Relaxed structures: PdNi3SiGe3

Shear strain was applied to PdNi3SiGe3 between [001] and [010]. The strain is the decrease of the right angle between them, in hundredths of a radian. Indices refer to the conventional cell of the ordered crystal (Pm). Only the atoms relaxed in the strained cells.

PdNi3SiGe3 (Pm), +1.12% shear strain between [001] and [010], relaxed in PBEsol (VASP):
8
Lattice="-0.0185 -0.0001 -5.4056 -0.0192 -3.4302 0 -5.8259 -0.0326 0.0001" pbc="T T T"
Pd -4.734 -3.455 -5.398
Ni -1.176 -1.724 -5.366
Si -3.352 -1.741 -4.332
Ge -0.605 -0.01 -3.691
Ni -3.967 -0.024 -2.772
Ni -1.865 -1.723 -2.662
Ge -5.379 -1.74 -1.775
Ge -2.395 -3.436 -1.032

PdNi3SiGe3 (Pm), +2.25% shear strain between [001] and [010], relaxed in PBEsol (VASP):
8
Lattice="-0.0185 -0.0002 -5.4056 -0.0386 -3.4302 0 -5.8259 -0.0655 0.0001" pbc="T T T"
Pd -4.753 -3.48 -5.398
Ni -1.187 -1.732 -5.366
Si -3.362 -1.766 -4.332
Ge -0.605 -0.02 -3.692
Ni -3.968 -0.048 -2.772
Ni -1.873 -1.731 -2.662
Ge -5.388 -1.765 -1.775
Ge -2.414 -3.442 -1.033

PdNi3SiGe3 (Pm), +3.38% shear strain between [001] and [010], relaxed in PBEsol (VASP):
8
Lattice="-0.0185 -0.0003 -5.4056 -0.058 -3.4302 0 -5.8259 -0.0984 0.0001" pbc="T T T"
Pd -4.771 -3.505 -5.398
Ni -1.198 -1.74 -5.366
Si -3.371 -1.792 -4.33
Ge -0.605 -0.03 -3.693
Ni -3.969 -0.072 -2.772
Ni -1.882 -1.738 -2.662
Ge -5.398 -1.791 -1.774
Ge -2.434 -3.448 -1.034
